Relaxed structures: CaMnF6

In CaMnF6, one Mn atom in 4 was replaced by Fe or Ga. All runs used one cell of 32 atoms, in which the atoms and the lattice relaxed.

Fe substituting for Mn in CaMnF6 (Fm-3m), 1 in 4, spin-polarized, relaxed in r2SCAN (VASP):
{"group": "Pm-3m", "cell": {"a": 8.119}, "sites": [["Ca", "1a", 0, 0, 0], ["Ca", "3c", 0, 0.5, 0.5], ["F", "6e", 0, 0, 0.2773], ["F", "6f", 0.2746, 0.5, 0.5], ["F", "12h", 0, 0.2227, 0.5], ["Fe", "1b", 0.5, 0.5, 0.5], ["Mn", "3d", 0, 0, 0.5]]}

Fe substituting for Mn in CaMnF6 (Fm-3m), 1 in 4, spin-polarized, relaxed in PBEsol (GPAW):
{"group": "Pm-3m", "cell": {"a": 8.111}, "sites": [["Ca", "1a", 0, 0, 0], ["Ca", "3c", 0, 0.5, 0.5], ["F", "6e", 0, 0, 0.2764], ["F", "6f", 0.2731, 0.5, 0.5], ["F", "12h", 0, 0.2236, 0.5], ["Fe", "1b", 0.5, 0.5, 0.5], ["Mn", "3d", 0, 0, 0.5]]}

Ga substituting for Mn in CaMnF6 (Fm-3m), 1 in 4, spin-polarized, relaxed in r2SCAN (VASP) (doubtful: two programs disagree under PBEsol):
{"group": "Pm-3m", "cell": {"a": 8.146}, "sites": [["Ca", "1a", 0, 0, 0], ["Ca", "3c", 0, 0.5, 0.5], ["F", "6e", 0, 0, 0.2779], ["F", "6f", 0.269, 0.5, 0.5], ["F", "12h", 0, 0.221, 0.5], ["Ga", "1b", 0.5, 0.5, 0.5], ["Mn", "3d", 0, 0, 0.5]]}

Ga substituting for Mn in CaMnF6 (Fm-3m), 1 in 4, spin-polarized, relaxed in PBEsol (GPAW) (doubtful: two programs disagree under PBEsol):
{"group": "Pm-3m", "cell": {"a": 8.14}, "sites": [["Ca", "1a", 0, 0, 0], ["Ca", "3c", 0, 0.5, 0.5], ["F", "6e", 0, 0, 0.277], ["F", "6f", 0.2644, 0.5, 0.5], ["F", "12h", 0, 0.2198, 0.5], ["Ga", "1b", 0.5, 0.5, 0.5], ["Mn", "3d", 0, 0, 0.5]]}
